Relaxed structures: CdZnSn2O6

In CdZnSn2O6, a fraction x of the Sn atoms was replaced by Ge. Every composition used one cell of 20 atoms with 4 of these sites, and the atoms and the lattice relaxed.

CdZnSnGeO6 (R3), relaxed in PBEsol (VASP):
{"group": "R3", "cell": {"a": 5.26, "c": 14.329}, "sites": [["Cd", "3a", 0, 0, 0.6306], ["Ge", "3a", 0, 0, 0.1558], ["O", "9b", 0.0272, 0.3389, 0.7568], ["O", "9b", 0.0715, 0.6996, 0.9109], ["Sn", "3a", 0, 0, 0.8445], ["Zn", "3a", 0, 0, 0.3659]]}
